Relaxed structures: Ga2InAsSb2

A uniaxial stress strained Ga2InAsSb2 along [001]. Positive strain is tensile. Indices refer to the conventional cell of the ordered crystal (Imm2). On the tetragonal axes of the simpler crystal in which In and Ga aren't told apart, [001] is of the type <001>. The atoms and the rest of the lattice relaxed, so that the only stress is the imposed one.

Ga2InAsSb2 (Imm2), relaxed in N12 (VASP):
{"group": "Imm2", "cell": {"a": 4.307, "b": 4.328, "c": 18.32}, "sites": [["As", "2b", 0, 0.5, 0.9091], ["Ga", "2a", 0, 0, 0.3369], ["Ga", "2a", 0, 0, 0.6703], ["In", "2a", 0, 0, 0.992], ["Sb", "2b", 0, 0.5, 0.2539], ["Sb", "2b", 0, 0.5, 0.5878]]}

Ga2InAsSb2 (Imm2), relaxed in vdW-DF-C09 (SIESTA):
{"group": "Imm2", "cell": {"a": 4.347, "b": 4.366, "c": 18.458}, "sites": [["As", "2b", 0, 0.5, 0.9092], ["Ga", "2a", 0, 0, 0.3368], ["Ga", "2a", 0, 0, 0.6702], ["In", "2a", 0, 0, 0.9923], ["Sb", "2b", 0, 0.5, 0.2539], ["Sb", "2b", 0, 0.5, 0.5877]]}

Ga2InAsSb2 (Imm2), +1.5% uniaxial strain along [001], relaxed in r2SCAN (our DFT code):
{"group": "Imm2", "cell": {"a": 4.299, "b": 4.321, "c": 18.673}, "sites": [["As", "2b", 0, 0.5, 0.9089], ["Ga", "2a", 0, 0, 0.3367], ["Ga", "2a", 0, 0, 0.6703], ["In", "2a", 0, 0, 0.9922], ["Sb", "2b", 0, 0.5, 0.2538], ["Sb", "2b", 0, 0.5, 0.5881]]}

Ga2InAsSb2 (Imm2), +1.5% uniaxial strain along [001], relaxed in PBEsol (our DFT code):
{"group": "Imm2", "cell": {"a": 4.285, "b": 4.307, "c": 18.578}, "sites": [["As", "2b", 0, 0.5, 0.909], ["Ga", "2a", 0, 0, 0.3368], ["Ga", "2a", 0, 0, 0.6703], ["In", "2a", 0, 0, 0.9922], ["Sb", "2b", 0, 0.5, 0.2539], ["Sb", "2b", 0, 0.5, 0.588]]}

Ga2InAsSb2 (Imm2), +1.5% uniaxial strain along [001], relaxed in N12 (VASP):
{"group": "Imm2", "cell": {"a": 4.287, "b": 4.308, "c": 18.591}, "sites": [["As", "2b", 0, 0.5, 0.9092], ["Ga", "2a", 0, 0, 0.3369], ["Ga", "2a", 0, 0, 0.6702], ["In", "2a", 0, 0, 0.9921], ["Sb", "2b", 0, 0.5, 0.2538], ["Sb", "2b", 0, 0.5, 0.5878]]}

Ga2InAsSb2 (Imm2), +3% uniaxial strain along [001], relaxed in r2SCAN (our DFT code):
{"group": "Imm2", "cell": {"a": 4.28, "b": 4.302, "c": 18.949}, "sites": [["As", "2b", 0, 0.5, 0.909], ["Ga", "2a", 0, 0, 0.3366], ["Ga", "2a", 0, 0, 0.6703], ["In", "2a", 0, 0, 0.9923], ["Sb", "2b", 0, 0.5, 0.2538], ["Sb", "2b", 0, 0.5, 0.5881]]}

Ga2InAsSb2 (Imm2), +3% uniaxial strain along [001], relaxed in PBEsol (our DFT code):
{"group": "Imm2", "cell": {"a": 4.265, "b": 4.288, "c": 18.852}, "sites": [["As", "2b", 0, 0.5, 0.909], ["Ga", "2a", 0, 0, 0.3367], ["Ga", "2a", 0, 0, 0.6702], ["In", "2a", 0, 0, 0.9923], ["Sb", "2b", 0, 0.5, 0.2538], ["Sb", "2b", 0, 0.5, 0.588]]}

Ga2InAsSb2 (Imm2), +3% uniaxial strain along [001], relaxed in N12 (VASP):
{"group": "Imm2", "cell": {"a": 4.267, "b": 4.29, "c": 18.866}, "sites": [["As", "2b", 0, 0.5, 0.9092], ["Ga", "2a", 0, 0, 0.3368], ["Ga", "2a", 0, 0, 0.6701], ["In", "2a", 0, 0, 0.9923], ["Sb", "2b", 0, 0.5, 0.2538], ["Sb", "2b", 0, 0.5, 0.5878]]}

Ga2InAsSb2 (Imm2), +4.5% uniaxial strain along [001], relaxed in r2SCAN (our DFT code):
{"group": "Imm2", "cell": {"a": 4.262, "b": 4.284, "c": 19.225}, "sites": [["As", "2b", 0, 0.5, 0.909], ["Ga", "2a", 0, 0, 0.3366], ["Ga", "2a", 0, 0, 0.6702], ["In", "2a", 0, 0, 0.9924], ["Sb", "2b", 0, 0.5, 0.2537], ["Sb", "2b", 0, 0.5, 0.5881]]}

Ga2InAsSb2 (Imm2), +4.5% uniaxial strain along [001], relaxed in PBEsol (our DFT code):
{"group": "Imm2", "cell": {"a": 4.247, "b": 4.269, "c": 19.127}, "sites": [["As", "2b", 0, 0.5, 0.9091], ["Ga", "2a", 0, 0, 0.3367], ["Ga", "2a", 0, 0, 0.6702], ["In", "2a", 0, 0, 0.9924], ["Sb", "2b", 0, 0.5, 0.2537], ["Sb", "2b", 0, 0.5, 0.588]]}

Ga2InAsSb2 (Imm2), +4.5% uniaxial strain along [001], relaxed in N12 (VASP):
{"group": "Imm2", "cell": {"a": 4.25, "b": 4.272, "c": 19.141}, "sites": [["As", "2b", 0, 0.5, 0.9093], ["Ga", "2a", 0, 0, 0.3368], ["Ga", "2a", 0, 0, 0.6701], ["In", "2a", 0, 0, 0.9924], ["Sb", "2b", 0, 0.5, 0.2537], ["Sb", "2b", 0, 0.5, 0.5878]]}

Ga2InAsSb2 (Imm2), +4.5% uniaxial strain along [001], relaxed in vdW-DF-C09 (SIESTA):
{"group": "Imm2", "cell": {"a": 4.286, "b": 4.306, "c": 19.286}, "sites": [["As", "2b", 0, 0.5, 0.9093], ["Ga", "2a", 0, 0, 0.3366], ["Ga", "2a", 0, 0, 0.6701], ["In", "2a", 0, 0, 0.9926], ["Sb", "2b", 0, 0.5, 0.2536], ["Sb", "2b", 0, 0.5, 0.5877]]}

Ga2InAsSb2 (Imm2), +4.5% uniaxial strain along [001], other dimensions held, relaxed in r2SCAN (our DFT code):
{"group": "Imm2", "cell": {"a": 4.32, "b": 4.341, "c": 19.225}, "sites": [["As", "2b", 0, 0.5, 0.9091], ["Ga", "2a", 0, 0, 0.3365], ["Ga", "2a", 0, 0, 0.6702], ["In", "2a", 0, 0, 0.9924], ["Sb", "2b", 0, 0.5, 0.2537], ["Sb", "2b", 0, 0.5, 0.588]]}

Ga2InAsSb2 (Imm2), +4.5% uniaxial strain along [001], other dimensions held, relaxed in PBEsol (our DFT code):
{"group": "Imm2", "cell": {"a": 4.306, "b": 4.328, "c": 19.127}, "sites": [["As", "2b", 0, 0.5, 0.9092], ["Ga", "2a", 0, 0, 0.3366], ["Ga", "2a", 0, 0, 0.6701], ["In", "2a", 0, 0, 0.9924], ["Sb", "2b", 0, 0.5, 0.2537], ["Sb", "2b", 0, 0.5, 0.5879]]}

Ga2InAsSb2 (Imm2), +4.5% uniaxial strain along [001], other dimensions held, relaxed in N12 (VASP):
{"group": "Imm2", "cell": {"a": 4.308, "b": 4.327, "c": 19.141}, "sites": [["As", "2b", 0, 0.5, 0.9094], ["Ga", "2a", 0, 0, 0.3367], ["Ga", "2a", 0, 0, 0.6701], ["In", "2a", 0, 0, 0.9924], ["Sb", "2b", 0, 0.5, 0.2537], ["Sb", "2b", 0, 0.5, 0.5877]]}
